Relaxed structures: HfZr2Pd4As4

A uniaxial stress strained HfZr2Pd4As4 along [001]. Positive strain is tensile. Indices refer to the conventional cell of the ordered crystal (Pm). The atoms and the rest of the lattice relaxed, so that the only stress is the imposed one.

HfZr2Pd4As4 (Pm), relaxed in PBEsol (VASP):
{"group": "Pm", "cell": {"a": 6.537, "b": 3.893, "c": 7.644, "beta": 90.17}, "sites": [["As", "1a", 0.2135, 0, 0.6834], ["As", "1a", 0.7047, 0, 0.4282], ["As", "1b", 0.2415, 0.5, 0.1854], ["As", "1b", 0.7121, 0.5, 0.9393], ["Hf", "1a", 0.9987, 0, 0.9993], ["Pd", "1a", 0.1036, 0, 0.3666], ["Pd", "1a", 0.6111, 0, 0.7536], ["Pd", "1b", 0.3151, 0.5, 0.8728], ["Pd", "1b", 0.834, 0.5, 0.2466], ["Zr", "1b", 0.4296, 0.5, 0.4912], ["Zr", "1b", 0.9242, 0.5, 0.625]]}

HfZr2Pd4As4 (Pm), +0.75% uniaxial strain along [001], relaxed in r2SCAN (VASP):
{"group": "Pm", "cell": {"a": 6.619, "b": 3.902, "c": 7.751, "beta": 90.38}, "sites": [["As", "1a", 0.2118, 0, 0.6843], ["As", "1a", 0.7025, 0, 0.4299], ["As", "1b", 0.2398, 0.5, 0.1855], ["As", "1b", 0.7188, 0.5, 0.9371], ["Hf", "1a", 0.0016, 0, 0.0011], ["Pd", "1a", 0.1026, 0, 0.3682], ["Pd", "1a", 0.612, 0, 0.752], ["Pd", "1b", 0.3149, 0.5, 0.8747], ["Pd", "1b", 0.8346, 0.5, 0.245], ["Zr", "1b", 0.427, 0.5, 0.4897], ["Zr", "1b", 0.9226, 0.5, 0.624]]}

HfZr2Pd4As4 (Pm), +0.75% uniaxial strain along [001], relaxed in PBEsol (VASP):
{"group": "Pm", "cell": {"a": 6.524, "b": 3.881, "c": 7.701, "beta": 90.22}, "sites": [["As", "1a", 0.2135, 0, 0.683], ["As", "1a", 0.7049, 0, 0.4289], ["As", "1b", 0.2425, 0.5, 0.1855], ["As", "1b", 0.7124, 0.5, 0.9391], ["Hf", "1a", 0.9997, 0, 0.9994], ["Pd", "1a", 0.1034, 0, 0.3666], ["Pd", "1a", 0.6112, 0, 0.7529], ["Pd", "1b", 0.3149, 0.5, 0.874], ["Pd", "1b", 0.8337, 0.5, 0.2456], ["Zr", "1b", 0.4285, 0.5, 0.4913], ["Zr", "1b", 0.9235, 0.5, 0.6251]]}

HfZr2Pd4As4 (Pm), +1.5% uniaxial strain along [001], relaxed in r2SCAN (VASP):
{"group": "Pm", "cell": {"a": 6.607, "b": 3.89, "c": 7.808, "beta": 90.42}, "sites": [["As", "1a", 0.2119, 0, 0.6838], ["As", "1a", 0.703, 0, 0.4307], ["As", "1b", 0.2406, 0.5, 0.1857], ["As", "1b", 0.719, 0.5, 0.9368], ["Hf", "1a", 0.0026, 0, 0.0011], ["Pd", "1a", 0.1025, 0, 0.3681], ["Pd", "1a", 0.6117, 0, 0.7515], ["Pd", "1b", 0.3146, 0.5, 0.8761], ["Pd", "1b", 0.8344, 0.5, 0.2438], ["Zr", "1b", 0.426, 0.5, 0.4897], ["Zr", "1b", 0.9219, 0.5, 0.6241]]}

HfZr2Pd4As4 (Pm), +1.5% uniaxial strain along [001], relaxed in PBEsol (VASP):
{"group": "Pm", "cell": {"a": 6.512, "b": 3.869, "c": 7.759, "beta": 90.26}, "sites": [["As", "1a", 0.2136, 0, 0.6827], ["As", "1a", 0.7052, 0, 0.4295], ["As", "1b", 0.2433, 0.5, 0.1857], ["As", "1b", 0.7125, 0.5, 0.9389], ["Hf", "1a", 0.0007, 0, 0.9994], ["Pd", "1a", 0.1033, 0, 0.3667], ["Pd", "1a", 0.6112, 0, 0.7523], ["Pd", "1b", 0.3147, 0.5, 0.8752], ["Pd", "1b", 0.8333, 0.5, 0.2445], ["Zr", "1b", 0.4275, 0.5, 0.4914], ["Zr", "1b", 0.9229, 0.5, 0.6251]]}

HfZr2Pd4As4 (Pm), +2.25% uniaxial strain along [001], relaxed in r2SCAN (VASP):
{"group": "Pm", "cell": {"a": 6.594, "b": 3.878, "c": 7.866, "beta": 90.46}, "sites": [["As", "1a", 0.2122, 0, 0.6834], ["As", "1a", 0.7034, 0, 0.4315], ["As", "1b", 0.2415, 0.5, 0.1859], ["As", "1b", 0.7191, 0.5, 0.9365], ["Hf", "1a", 0.0035, 0, 0.0011], ["Pd", "1a", 0.1023, 0, 0.3681], ["Pd", "1a", 0.6115, 0, 0.7509], ["Pd", "1b", 0.3143, 0.5, 0.8776], ["Pd", "1b", 0.8341, 0.5, 0.2424], ["Zr", "1b", 0.425, 0.5, 0.4897], ["Zr", "1b", 0.9214, 0.5, 0.6243]]}

HfZr2Pd4As4 (Pm), +2.25% uniaxial strain along [001], relaxed in PBEsol (VASP):
{"group": "Pm", "cell": {"a": 6.5, "b": 3.857, "c": 7.816, "beta": 90.3}, "sites": [["As", "1a", 0.2138, 0, 0.6823], ["As", "1a", 0.7056, 0, 0.4302], ["As", "1b", 0.2441, 0.5, 0.1858], ["As", "1b", 0.7125, 0.5, 0.9389], ["Hf", "1a", 0.0016, 0, 0.9994], ["Pd", "1a", 0.1031, 0, 0.3667], ["Pd", "1a", 0.6112, 0, 0.7518], ["Pd", "1b", 0.3145, 0.5, 0.8764], ["Pd", "1b", 0.833, 0.5, 0.2433], ["Zr", "1b", 0.4266, 0.5, 0.4913], ["Zr", "1b", 0.9223, 0.5, 0.6253]]}

HfZr2Pd4As4 (Pm), +2.25% uniaxial strain along [001], other dimensions held, relaxed in r2SCAN (VASP):
{"group": "Pm", "cell": {"a": 6.632, "b": 3.914, "c": 7.866, "beta": 90.34}, "sites": [["As", "1a", 0.212, 0, 0.6837], ["As", "1a", 0.7035, 0, 0.4321], ["As", "1b", 0.2392, 0.5, 0.1861], ["As", "1b", 0.7208, 0.5, 0.9356], ["Hf", "1a", 0.0029, 0, 0.0015], ["Pd", "1a", 0.1022, 0, 0.3684], ["Pd", "1a", 0.6119, 0, 0.7514], ["Pd", "1b", 0.3129, 0.5, 0.8763], ["Pd", "1b", 0.8356, 0.5, 0.243], ["Zr", "1b", 0.4255, 0.5, 0.4896], ["Zr", "1b", 0.9218, 0.5, 0.6237]]}

HfZr2Pd4As4 (Pm), +2.25% uniaxial strain along [001], other dimensions held, relaxed in PBEsol (VASP):
{"group": "Pm", "cell": {"a": 6.537, "b": 3.893, "c": 7.816, "beta": 90.18}, "sites": [["As", "1a", 0.214, 0, 0.6825], ["As", "1a", 0.7062, 0, 0.4309], ["As", "1b", 0.2416, 0.5, 0.1859], ["As", "1b", 0.7135, 0.5, 0.9381], ["Hf", "1a", 0.0008, 0, 0.9996], ["Pd", "1a", 0.1029, 0, 0.3669], ["Pd", "1a", 0.6113, 0, 0.7523], ["Pd", "1b", 0.3136, 0.5, 0.8753], ["Pd", "1b", 0.8342, 0.5, 0.2439], ["Zr", "1b", 0.4272, 0.5, 0.4911], ["Zr", "1b", 0.9229, 0.5, 0.6249]]}
